Relaxed structures: Ga2AlP3

Films of Ga2AlP3 with (100) faces were cut to different thicknesses. Each has the bulk's composition, and bare surfaces. Indices refer to the conventional cell of the ordered crystal (I-4m2). On the cubic axes of the simpler crystal in which Al and Ga aren't told apart, (100) is of the type {110}. The in-plane lattice was held at the bulk's, and all atoms relaxed.

The (100) surface of Ga2AlP3 (I-4m2), 3.9 Å film, relaxed in PBEsol (VASP):
12
Lattice="16.3303 0 0 0 3.8543 0 0 0 14.9272" pbc="T T F"
P 7.18 0 5.771
P 1.288 0 6.363
Al 7.958 1.927 6.822
P 12.601 0 6.892
Ga 2.389 1.927 7.026
Ga 5.328 0 7.105
Ga 13.493 1.927 7.822
Ga 10.555 0 7.901
P 4.436 1.927 8.035
Al 16.123 0 8.105
P 9.453 1.927 8.564
P 15.345 1.927 9.156

The (100) surface of Ga2AlP3 (I-4m2), 5.8 Å film, relaxed in PBEsol (VASP):
18
Lattice="16.3303 0 0 0 3.8543 0 0 0 16.8543" pbc="T T F"
P 1.361 0 6.307
P 6.798 0 6.286
P 12.223 0 6.294
Al 7.965 1.927 6.84
Ga 2.524 1.927 6.872
Ga 13.393 1.927 6.852
Al 0.226 0 8.427
Ga 5.697 0 8.427
Ga 11.116 0 8.427
P 4.295 1.927 8.427
P 9.714 1.927 8.427
P 15.148 1.927 8.427
Ga 2.524 1.927 9.983
Al 7.965 1.927 10.015
Ga 13.393 1.927 10.002
P 1.361 0 10.548
P 6.798 0 10.568
P 12.223 0 10.561

The (100) surface of Ga2AlP3 (I-4m2), 7.7 Å film, relaxed in PBEsol (VASP):
24
Lattice="16.3303 0 0 0 3.8543 0 0 0 18.7815" pbc="T T F"
P 1.367 0 6.269
P 6.799 0 6.279
P 12.214 0 6.302
Ga 2.469 1.927 6.949
Al 7.901 1.927 6.962
Ga 13.336 1.927 6.959
Al 0.141 0 8.289
Ga 5.589 0 8.306
Ga 11.022 0 8.343
P 4.224 1.927 8.462
P 9.655 1.927 8.498
P 15.098 1.927 8.468
P 1.49 0 10.283
P 6.933 0 10.313
P 12.389 0 10.319
Ga 2.857 1.927 10.438
Al 8.306 1.927 10.493
Ga 13.755 1.927 10.476
Ga 5.171 0 11.823
Ga 10.634 0 11.833
Al 16.066 0 11.819
P 4.049 1.927 12.479
P 9.532 1.927 12.512
P 14.964 1.927 12.503
